Relaxed structures: CdZn5Se5Te

One point defect at a time was put into CdZn5Se5Te: Te-on-Zn antisite (site 2 of 5); Zn vacancy (site 3 of 5); Se interstitial. The perfect cell has 36 atoms. Its lattice was held, and the atoms relaxed.

CdZn5Se5Te (Cm), relaxed in PBEsol:
{"group": "Cm", "cell": {"a": 15.138, "b": 4.077, "c": 9.761, "beta": 105.74}, "sites": [["Cd", "2a", 0.0522, 0.5, 0.1068], ["Se", "2a", 0.096, 0, 0.5644], ["Se", "2a", 0.1603, 0, 0.193], ["Se", "2a", 0.3176, 0.5, 0.5117], ["Se", "2a", 0.4279, 0, 0.2495], ["Se", "2a", 0.4844, 0, 0.8288], ["Te", "2a", 0.2659, 0.5, 0.9031], ["Zn", "2a", 0.1076, 0.5, 0.7104], ["Zn", "2a", 0.223, 0, 0.4505], ["Zn", "2a", 0.2803, 0, 0.0717], ["Zn", "2a", 0.3921, 0.5, 0.7663], ["Zn", "2a", 0.4426, 0.5, 0.3937]]}

CdZn5Se5Te (Cm), relaxed in r2SCAN+D3(BJ)-ATM:
{"group": "Cm", "cell": {"a": 15.173, "b": 4.086, "c": 9.791, "beta": 105.77}, "sites": [["Cd", "2a", 0.0518, 0.5, 0.1064], ["Se", "2a", 0.0961, 0, 0.5642], ["Se", "2a", 0.1604, 0, 0.1932], ["Se", "2a", 0.3176, 0.5, 0.5119], ["Se", "2a", 0.4277, 0, 0.2501], ["Se", "2a", 0.4845, 0, 0.8279], ["Te", "2a", 0.2661, 0.5, 0.9034], ["Zn", "2a", 0.1079, 0.5, 0.7101], ["Zn", "2a", 0.2231, 0, 0.4504], ["Zn", "2a", 0.2802, 0, 0.0722], ["Zn", "2a", 0.3921, 0.5, 0.766], ["Zn", "2a", 0.4425, 0.5, 0.3942]]}

A neutral Te-on-Zn antisite (site 2 of 5) in CdZn5Se5Te (Cm), 36-atom cell, relaxed in r2SCAN:
36
Lattice="-7.6184 -6.1558 0.0058 7.6184 -6.1558 -0.0058 -2.6595 0 9.4633" pbc="T T T"
Zn 4.092 -4.25 0.537
Zn -3.513 -6.187 0.653
Cd 0.692 -2.035 0.837
Cd 0.33 -10.428 0.934
Cd 0.443 -6.048 0.929
Te 3.952 -8.794 1.369
Se 1.975 -4.12 1.748
Se -5.651 -6.114 1.794
Se 1.397 -8.252 1.981
Se -1.863 -10.278 2.346
Se -1.79 -6.125 2.365
Se -1.289 -2.041 2.618
Zn -1.921 -8.201 3.681
Zn 5.749 -6.11 3.744
Zn -1.891 -4.126 3.788
Zn -5.401 -6.123 4.235
Zn 2.201 -4.093 4.192
Zn 2.098 -8.205 4.349
Se 3.476 -6.171 4.706
Se -4.148 -8.19 4.796
Se -4.146 -4.06 4.845
Se 0.013 -4.098 5.348
Se -0.118 -8.143 5.377
Se -7.603 -6.079 5.37
Zn -0.285 -10.184 6.694
Zn -0.19 -2.027 6.682
Zn -0.18 -6.074 6.773
Zn 3.868 -6.028 7.104
Zn -3.694 -8.15 7.2
Zn -3.58 -4.007 7.207
Se -2.411 -1.938 7.729
Se -2.452 -10.205 7.783
Se -2.44 -6.099 7.783
Te -5.944 -8.239 8.541
Te 1.725 -6.263 8.455
Te -5.93 -4.163 8.462

A neutral Te-on-Zn antisite (site 2 of 5) in CdZn5Se5Te (Cm), 36-atom cell, relaxed in PBEsol:
36
Lattice="-7.5688 -6.1154 0.005 7.5688 -6.1154 -0.005 -2.6413 0 9.3966" pbc="T T T"
Zn 4.069 -4.245 0.521
Zn -3.485 -6.154 0.634
Cd 0.701 -2.006 0.822
Cd 0.33 -10.353 0.921
Cd 0.447 -5.995 0.924
Te -3.649 -2.636 1.398
Se 1.966 -4.08 1.73
Se -5.609 -6.059 1.777
Se 1.368 -8.191 1.976
Se -1.85 -10.212 2.32
Se -1.773 -6.087 2.337
Se -1.261 -2.026 2.598
Zn -1.895 -8.149 3.647
Zn 5.712 -6.069 3.716
Zn -1.893 -4.1 3.746
Zn -5.366 -6.081 4.205
Zn 2.184 -4.058 4.163
Zn 2.086 -8.146 4.323
Se 3.451 -6.123 4.671
Se -4.114 -8.132 4.754
Se -4.123 -4.03 4.811
Se -0.119 -8.085 5.348
Se -7.553 -6.04 5.334
Se 0.007 -4.075 5.307
Zn -0.189 -2.017 6.63
Zn -0.283 -10.118 6.656
Zn -0.169 -6.031 6.737
Zn -3.67 -8.088 7.147
Zn 3.827 -5.986 7.06
Zn -3.556 -3.975 7.163
Se -2.447 -10.137 7.728
Se -2.421 -6.055 7.733
Se -2.397 -1.913 7.67
Te 1.711 -6.29 8.428
Te -5.889 -4.133 8.405
Te -5.907 -8.204 8.474

A neutral Zn vacancy (site 3 of 5) in CdZn5Se5Te (Cm), 36-atom cell, relaxed in r2SCAN:
35
Lattice="-7.6184 -6.1558 0.0058 7.6184 -6.1558 -0.0058 -2.6595 0 9.4633" pbc="T T T"
Zn -3.542 -6.145 0.714
Zn 4.076 -4.114 0.708
Zn 4.015 -8.208 0.752
Cd 0.579 -10.158 1.039
Cd 0.579 -6.257 1.039
Cd 0.493 -2.052 0.998
Se -5.69 -6.152 1.831
Se 1.928 -4.107 1.825
Se 1.993 -8.208 2.016
Se -1.745 -10.245 2.347
Se -1.745 -6.17 2.347
Se -1.756 -2.052 2.373
Zn -1.92 -8.208 3.787
Zn 5.654 -6.122 3.757
Zn -1.965 -4.138 3.762
Zn -5.36 -6.103 4.285
Zn 2.259 -4.156 4.279
Se -4.16 -8.208 4.844
Se 3.469 -6.186 4.807
Se -4.149 -4.074 4.813
Se -0.02 -8.208 5.285
Se -7.644 -6.141 5.341
Se -0.026 -4.119 5.335
Zn -0.294 -10.188 6.651
Zn -0.294 -6.228 6.651
Zn -0.277 -2.052 6.678
Zn -3.659 -8.208 7.235
Zn 3.934 -6.145 7.166
Zn -3.684 -4.115 7.171
Se -2.459 -2.052 7.823
Se -2.451 -10.26 7.864
Se -2.451 -6.156 7.864
Te -5.982 -8.208 8.534
Te 1.633 -6.171 8.523
Te -5.986 -4.089 8.528

A neutral Zn vacancy (site 3 of 5) in CdZn5Se5Te (Cm), 36-atom cell, relaxed in PBEsol:
35
Lattice="-7.5688 -6.1154 0.005 7.5688 -6.1154 -0.005 -2.6413 0 9.3966" pbc="T T T"
Zn 3.977 -8.154 0.749
Zn -3.518 -6.104 0.704
Zn 4.051 -4.089 0.699
Cd 0.586 -10.076 1.034
Cd 0.586 -6.232 1.034
Cd 0.492 -2.038 0.991
Se -5.657 -6.108 1.816
Se 1.912 -4.085 1.81
Se 1.985 -8.154 2.057
Se -1.727 -10.178 2.329
Se -1.727 -6.13 2.329
Se -1.743 -2.038 2.353
Zn 5.613 -6.082 3.73
Zn -1.956 -4.11 3.735
Zn -1.9 -8.154 3.762
Zn -5.321 -6.058 4.257
Zn 2.248 -4.135 4.252
Se -4.131 -8.154 4.807
Se 3.426 -6.18 4.76
Se -4.143 -4.012 4.765
Se 0.018 -8.154 5.228
Se -7.595 -6.099 5.303
Se -0.026 -4.094 5.298
Zn -0.291 -10.114 6.602
Zn -0.291 -6.193 6.602
Zn -0.277 -2.038 6.633
Zn 3.906 -6.102 7.112
Zn -3.663 -4.091 7.117
Zn -3.639 -8.154 7.189
Se -2.433 -10.191 7.813
Se -2.433 -6.116 7.813
Se -2.448 -2.038 7.772
Te -5.946 -8.154 8.472
Te 1.62 -6.135 8.461
Te -5.949 -4.058 8.466

A neutral Se interstitial in CdZn5Se5Te (Cm), 36-atom cell, relaxed in r2SCAN:
37
Lattice="-7.6184 -6.1558 0.0058 7.6184 -6.1558 -0.0058 -2.6595 0 9.4633" pbc="T T T"
Zn 4.033 -8.232 0.672
Zn -3.485 -6.122 0.655
Zn 4.136 -4.066 0.717
Cd 0.537 -2.048 1.049
Cd 0.542 -6.05 1.057
Cd 0.494 -10.244 1.474
Se -5.624 -6.152 1.802
Se 1.972 -8.084 1.924
Se 2.007 -4.037 1.903
Se -1.767 -2.098 2.32
Se -1.75 -6.173 2.374
Se -1.85 -10.271 2.53
Zn 5.678 -6.256 3.738
Zn -1.887 -4.115 3.726
Zn -1.898 -8.175 3.837
Zn -5.278 -6.205 4.198
Zn 2.208 -8.206 4.303
Zn 2.292 -4.065 4.339
Se 3.469 -6.213 4.837
Se -4.117 -4.09 4.822
Se -4.071 -8.147 4.985
Se -7.528 -6.332 5.166
Se 0.012 -4.129 5.325
Se 0.012 -8.197 5.384
Zn -0.055 -10.445 6.487
Zn -0.223 -2.083 6.68
Se -2.445 -10.576 6.841
Zn -0.227 -6.136 6.754
Zn -3.723 -3.944 7.22
Zn 3.854 -6.361 7.273
Zn -3.722 -7.794 7.417
Se -2.384 -5.817 7.886
Se -2.371 -2.049 7.878
Te -5.998 -4.093 8.501
Se -2.025 -9.103 8.613
Te -6.007 -8.191 8.561
Te 1.654 -6.14 8.602

A neutral Se interstitial in CdZn5Se5Te (Cm), 36-atom cell, relaxed in PBEsol:
37
Lattice="-7.5688 -6.1154 0.005 7.5688 -6.1154 -0.005 -2.6413 0 9.3966" pbc="T T T"
Zn -3.459 -6.087 0.643
Zn 4.005 -8.191 0.664
Zn 4.108 -4.054 0.713
Cd 0.532 -6.01 1.042
Cd 0.538 -2.038 1.056
Cd 0.474 -10.185 1.444
Se -5.59 -6.109 1.784
Se 1.947 -8.034 1.898
Se 1.991 -4.019 1.893
Se -1.756 -2.084 2.301
Se -1.737 -6.129 2.355
Se -1.841 -10.206 2.517
Zn 5.644 -6.218 3.718
Zn -1.871 -4.085 3.701
Zn -1.887 -8.116 3.805
Zn -5.246 -6.153 4.167
Zn 2.188 -8.148 4.273
Zn 2.281 -4.028 4.314
Se 3.45 -6.161 4.81
Se -4.09 -4.054 4.783
Se -4.046 -8.084 4.952
Se -7.481 -6.293 5.136
Se 0.008 -8.143 5.348
Se 0.013 -4.104 5.291
Zn -0.084 -10.374 6.441
Zn -0.21 -2.074 6.64
Se -2.483 -10.468 6.746
Zn -0.227 -6.099 6.712
Zn 3.843 -6.315 7.244
Zn -3.703 -3.908 7.17
Zn -3.675 -7.77 7.377
Se -2.373 -5.779 7.832
Se -2.342 -2.036 7.84
Te -5.968 -4.073 8.43
Te -5.952 -8.152 8.505
Te 1.639 -6.112 8.543
Se -1.931 -9.031 8.553

A neutral Se interstitial in CdZn5Se5Te (Cm), 36-atom cell, relaxed in r2SCAN+D3(BJ)-ATM:
37
Lattice="-7.5866 -6.1285 0.0081 7.5866 -6.1285 -0.0081 -2.6513 0 9.4248" pbc="T T T"
Zn -3.467 -6.099 0.649
Zn 4.009 -8.202 0.67
Zn 4.117 -4.05 0.715
Cd 0.537 -6.021 1.047
Cd 0.531 -2.04 1.044
Cd 0.484 -10.202 1.467
Se -5.599 -6.125 1.789
Se 1.959 -8.046 1.919
Se 1.998 -4.019 1.898
Se -1.763 -2.091 2.31
Se -1.742 -6.147 2.365
Se -1.847 -10.228 2.525
Zn 5.648 -6.233 3.724
Zn -1.879 -4.099 3.712
Zn -1.892 -8.138 3.822
Zn -5.257 -6.173 4.177
Zn 2.193 -8.17 4.29
Zn 2.285 -4.045 4.325
Se 3.451 -6.185 4.821
Se -4.101 -4.07 4.799
Se -4.056 -8.107 4.964
Se -7.498 -6.307 5.143
Se 0.012 -4.113 5.301
Se 0.009 -8.162 5.365
Zn -0.06 -10.403 6.458
Zn -0.226 -6.111 6.727
Zn -0.218 -2.076 6.65
Se -2.447 -10.52 6.809
Zn -3.712 -3.917 7.189
Zn 3.836 -6.329 7.251
Zn -3.701 -7.758 7.386
Se -2.357 -2.036 7.847
Se -2.375 -5.782 7.851
Te -5.977 -8.161 8.525
Te -5.976 -4.077 8.464
Se -2 -9.056 8.581
Te 1.642 -6.116 8.57
